Relaxed structures: TaW3C2N2

Biaxial strain was applied to TaW3C2N2 in the (001) plane. Positive strain is tensile. Indices refer to the conventional cell of the ordered crystal (Pmm2). The atoms and the rest of the lattice relaxed, so that the only stress is the imposed one.

TaW3C2N2 (Pmm2), -1% biaxial strain in the (001) plane, relaxed in PBEsol (VASP):
{"group": "Pmm2", "cell": {"a": 2.877, "b": 5.606, "c": 5.052}, "sites": [["C", "2h", 0.5, 0.2471, 0.8336], ["N", "2g", 0, 0.2461, 0.3332], ["Ta", "1d", 0.5, 0.5, 0.4992], ["W", "1a", 0, 0, 0.0007], ["W", "1b", 0, 0.5, 0.9972], ["W", "1c", 0.5, 0, 0.5026]]}

TaW3C2N2 (Pmm2), +1% biaxial strain in the (001) plane, relaxed in PBEsol (VASP):
{"group": "Pmm2", "cell": {"a": 2.935, "b": 5.719, "c": 4.997}, "sites": [["C", "2h", 0.5, 0.2468, 0.8344], ["N", "2g", 0, 0.2457, 0.3337], ["Ta", "1d", 0.5, 0.5, 0.4986], ["W", "1a", 0, 0, 0.0001], ["W", "1b", 0, 0.5, 0.9962], ["W", "1c", 0.5, 0, 0.5023]]}

TaW3C2N2 (Pmm2), +2% biaxial strain in the (001) plane, relaxed in PBEsol (VASP):
{"group": "Pmm2", "cell": {"a": 2.965, "b": 5.776, "c": 4.972}, "sites": [["C", "2h", 0.5, 0.2465, 0.8348], ["N", "2g", 0, 0.2455, 0.3338], ["Ta", "1d", 0.5, 0.5, 0.4983], ["W", "1a", 0, 0, 0.9999], ["W", "1b", 0, 0.5, 0.9958], ["W", "1c", 0.5, 0, 0.5023]]}

TaW3C2N2 (Pmm2), +2% biaxial strain in the (001) plane, other dimensions held, relaxed in PBEsol (VASP):
{"group": "Pmm2", "cell": {"a": 2.965, "b": 5.776, "c": 5.023}, "sites": [["C", "2h", 0.5, 0.2465, 0.8344], ["N", "2g", 0, 0.2455, 0.3337], ["Ta", "1d", 0.5, 0.5, 0.4987], ["W", "1a", 0, 0, 0], ["W", "1b", 0, 0.5, 0.9958], ["W", "1c", 0.5, 0, 0.5026]]}
